Computed properties of ScZrF6 (Fm-3m)

The starting structure is a calculated one from the Alexandria database (agm002210689).

How was it computed?
Our DFT code relaxed the cell in r2SCAN, with our DFT code's soft PAW datasets, plane waves to 500 eV, Gaussian smearing of 0.1 eV. A copy was also relaxed with the hybrid HSE06 (our DFT code) and PBEsol (our DFT code).

Computing times, on virtual CPUs of a shared AMD EPYC server
Method | k-points | One run
r2SCAN (our DFT code) | 8×8×8 | 29 s on 1 CPU
r2SCAN (VASP) | 8×8×8 | not given
PBEsol (our DFT code) | 8×8×8 | 24 s on 1 CPU
SCAN (VASP) | 8×8×8 | not given
MS0 (VASP) | 8×8×8 | not given
HSE06 (our DFT code) | 7×7×7 | 29 s on 6 CPUs
One run is the wall time to compute the 8-atom cell from scratch, at fixed geometry with those k-points, plus any analysis of its bands, orbitals and charges, which differs between methods.

HSE06 tends to make a metal's bands too wide and its moments too large, so a GGA is often nearer to measurement. The density of states is a broadened average over interpolated bands, and can be 20% or more from the value at the Fermi level itself.

Where are the atoms?
The crystal is cubic (Fm-3m). Its primitive cell in extended XYZ format, in Å:
8
Lattice="0 4.1237 4.1237 4.1237 0 4.1237 4.1237 4.1237 0" pbc="T T T"
F 2.052 4.124 4.124
F 6.196 4.124 4.124
F 4.124 2.052 4.124
F 4.124 6.196 4.124
F 4.124 4.124 2.052
F 4.124 4.124 6.196
Sc 0 0 0
Zr 4.124 4.124 4.124

What is known of its stability?
At 0 K, r2SCAN finds no imaginary vibration at the zone centre, though the machine-learned potential SevenNet-0 finds it unstable, with imaginary vibration at the zone centre (down to 29i cm⁻¹).

What does the calculation predict?
Formation energy (eV/atom): r2SCAN gives −3.915, HSE06 gives −3.796, PBEsol gives −3.651
Volume per atom (Å³): r2SCAN gives 17.53, HSE06 gives 17.51, PBEsol gives 17.34
Bulk modulus (GPa): HSE06 gives 93, PBEsol gives 92
Density of states at E_F (states/eV per atom): r2SCAN gives 0.62, HSE06 gives 0.55, PBEsol gives 0.58
Shear modulus (GPa): HSE06 gives 28, PBEsol gives 33
Highest phonon at Γ (cm⁻¹): r2SCAN gives 529, HSE06 gives 523, PBEsol gives 534

It has no band gap in r2SCAN, and the states at the Fermi level are mainly Zr d and Sc d. It has none in HSE06 either.